Crystal record: Ga4Al2N3Sb3 (Cm)

The starting structure is that of GaN (P6_3mc), with 1/2 of the N replaced by Sb and 1/3 of the Ga replaced by Al in one ordered arrangement.

Method
VASP relaxed the cell in r2SCAN, with PBE PAW potentials (N, Al, Ga_d, Sb), a 520 eV cutoff, Gaussian smearing of 0.1 eV. A copy was also relaxed with the machine-learned potential PET-MAD-S 1.6.

Computing times, on virtual CPUs of a shared Intel Xeon server
Method | k-points | One run
r2SCAN (VASP) | 9×5×9 | 3.9 min on 12 CPUs
rSCAN (VASP) | 9×5×9 | 7.5 min on 8 CPUs
PET-MAD-S 1.6 | n/a | under 1 s on 1 CPU
One run is the wall time to compute the 12-atom cell from scratch, at fixed geometry with those k-points, plus any analysis of its bands, orbitals and charges, which differs between methods.

A machine-learned potential finds that this structure, once disturbed, distorts and gains at least 50 meV per atom. The density of states is a broadened average over interpolated bands, and can be 20% or more from the value at the Fermi level itself.

Properties
Property | Method and value
Formation energy (eV/atom) | r2SCAN gives −0.222, PET-MAD-S 1.6 gives −0.217
Volume per atom (Å³) | r2SCAN gives 18.44, PET-MAD-S 1.6 gives 18.30
Density of states within 0.4 eV of E_F (states/eV per atom) | r2SCAN gives 0.22

It has no band gap in r2SCAN. With 12×7×12 k-points in place of 9×5×9, r2SCAN gives a density of states within 0.4 eV of E_F of 0.25 states/eV per atom.

Stability
At 0 K, PET-MAD-S 1.6 finds it unstable, with imaginary vibration at the zone centre (down to 51i cm⁻¹).

Structure
{"space_group": "Cm (No. 8)", "abc_angstrom": [20.746, 3.205, 6.822], "angles": [90, 102.72, 90], "sites": [["N", "2a", 0.5338, 0, 0.4858], ["N", "2a", 0.8954, 0, 0.4241], ["N", "2a", 0.1383, 0, 0.4072], ["Al", "2a", 0.0753, 0, 0.5751], ["Al", "2a", 0.2293, 0, 0.4622], ["Ga", "2a", 0.4413, 0, 0.3576], ["Ga", "2a", 0.596, 0, 0.2634], ["Ga", "2a", 0.7997, 0, 0.2835], ["Ga", "2a", 0.8906, 0, 0.709], ["Sb", "2a", 0.474, 0, 0.9926], ["Sb", "2a", 0.7752, 0, 0.8454], ["Sb", "2a", 0.1512, 0, 0.9442]]}